Computed properties of SrPd2O6 (P-31m)

This crystal was built from SrPt2O6 (P-31m) by replacing Pt by Pd.

How was it computed?
We optimised the atoms and lattice with plane-wave r2SCAN in VASP, keeping the symmetry. For comparison we relaxed it with PBEsol (VASP) and the machine-learned potential PET-OMat-S.

Computing times, on virtual CPUs of a shared Intel Xeon server
Method | k-points | One run
r2SCAN (VASP) | 7×7×6 | not given
PBEsol (VASP) | 7×7×6 | not given
rSCAN (VASP) | 7×7×6 | not given
TM (VASP) | 7×7×6 | not given
HSE12 (VASP) | 4×4×3 | not given
HSE06 (VASP) | 4×4×3 | not given
PET-OMat-S | n/a | under 1 s on 1 CPU
PBEsol+DMFT (w2dynamics) | 8×8×6 | 6.9 min on 8 CPUs
One run is the wall time to compute the 9-atom cell from scratch, at fixed geometry with those k-points, plus any analysis of its bands, orbitals and charges, which differs between methods. DMFT's k-points and times are for primitive cells, which can have fewer atoms, and one run covers its bands and all the iterations of its loop.

The density of states is a broadened average over interpolated bands, and can be 20% or more from the value at the Fermi level itself.

Where are the atoms?
The crystal is trigonal (P-31m). Its primitive cell in JSON:
{"lattice_angstrom": [[5.1745, 0.0, 0.0], [-2.5873, 4.4813, 0.0], [0.0, 0.0, 5.3846]], "species": ["O", "O", "O", "O", "O", "O", "Sr", "Pd", "Pd"], "fractional": [[0.3734, 0.0, 0.2979], [0.6266, 0.0, 0.7021], [0.0, 0.3734, 0.2979], [0.0, 0.6266, 0.7021], [0.6266, 0.6266, 0.2979], [0.3734, 0.3734, 0.7021], [0.0, 0.0, 0.0], [0.3333, 0.6667, 0.5], [0.6667, 0.3333, 0.5]]}

What does the calculation predict?
Formation energy (eV/atom): r2SCAN gives −0.960, PBEsol gives −0.944
Volume per atom (Å³): r2SCAN gives 13.87, PBEsol gives 13.66, PET-OMat-S gives 14.30
Bulk modulus (GPa): r2SCAN gives 98, PBEsol gives 96, PET-OMat-S gives 87
Density of states at E_F (states/eV per atom): r2SCAN gives 1.07, PBEsol gives 1.11

It has no band gap in r2SCAN, and the states at the Fermi level are mainly O p and Pd d. In GPAW, PBEsol gives a formation energy of −0.865 eV/atom (while in VASP it gives −0.944 eV/atom). Dynamical mean-field theory (PBEsol+DMFT in w2dynamics; U = 5.2 eV and J = 0.7 eV on Pd d; a static U of 8 eV on O p) describes the paramagnet at 600 K. Such results depend on U and J, and some true Mott insulators stay metals. The paramagnet is a Fermi liquid. It has a mass enhancement of 1.1 and no large unscreened d moment.

What is known of its stability?
At 0 K, PBEsol finds no imaginary vibration at the zone centre.